Computed properties of BeZn6Se7 (R3m)

BeZn6Se7 was modelled from CdZn6Se7 (R3m; itself made from ZnSe by substitution) by replacing Cd by Be.

We optimised the atoms and lattice with plane-wave HSE06 in our DFT code, keeping the symmetry. We then ran G0W0@r2SCAN (VASP) on the result. For comparison we relaxed it with r2SCAN (our DFT code).

Computing times, on virtual CPUs of a shared AMD EPYC server
Method | k-points | One run
HSE06 (our DFT code) | 4×4×4 | 1.7 min on 4 CPUs
r2SCAN (our DFT code) | 7×7×7 | 4.5 min on 2 CPUs
G0W0@r2SCAN (VASP) | 3×3×3 | not given
One run is the wall time to compute the 14-atom cell from scratch, at fixed geometry with those k-points, plus any analysis of its bands, orbitals and charges, which differs between methods. Semilocal runs correct the energies, forces and stresses of HSE06 (our DFT code) for a coarse k-mesh, and a single run's time leaves them out.

The G0W0@r2SCAN gap is rough, as its basis and k-mesh aren't fully converged. The HSE06 k-mesh is coarse, which can put its gap about 0.05 eV off.

data_BeZn6Se7
_symmetry_space_group_name_H-M 'R3m'
_symmetry_Int_Tables_number 160
_cell_length_a 3.977
_cell_length_b 3.977
_cell_length_c 68.348
_cell_angle_alpha 90
_cell_angle_beta 90
_cell_angle_gamma 120
loop_
_atom_site_label
_atom_site_fract_x
_atom_site_fract_y
_atom_site_fract_z
Zn1 0 0 0.9986
Zn2 0 0 0.2834
Zn3 0 0 0.8596
Zn4 0 0 0.1443
Zn5 0 0 0.4291
Zn6 0 0 0.7139
Se1 0 0 0.3194
Se2 0 0 0.6043
Se3 0 0 0.8957
Se4 0 0 0.1803
Se5 0 0 0.4651
Se6 0 0 0.7499
Se7 0 0 0.0346
Be1 0 0 0.5718

At 0 K, PBEsol in our DFT code finds no imaginary vibration at the zone centre.

Property | Method and value
Band gap (eV) | HSE06 gives 2.55, G0W0@r2SCAN gives 2.78, r2SCAN gives 2.07
Formation energy (eV/atom) | HSE06 gives −0.860, r2SCAN gives −0.841
Volume per atom (Å³) | HSE06 gives 22.29, r2SCAN gives 21.96
Bulk modulus (GPa) | HSE06 gives 64, r2SCAN gives 67

In HSE06 the gap is direct. OptB88-vdW in the program VASP disagrees on the band gap, giving 1.32 eV. The hybrid DSH in the program VASP has no result, as it needs a permittivity, and no sound one was reached.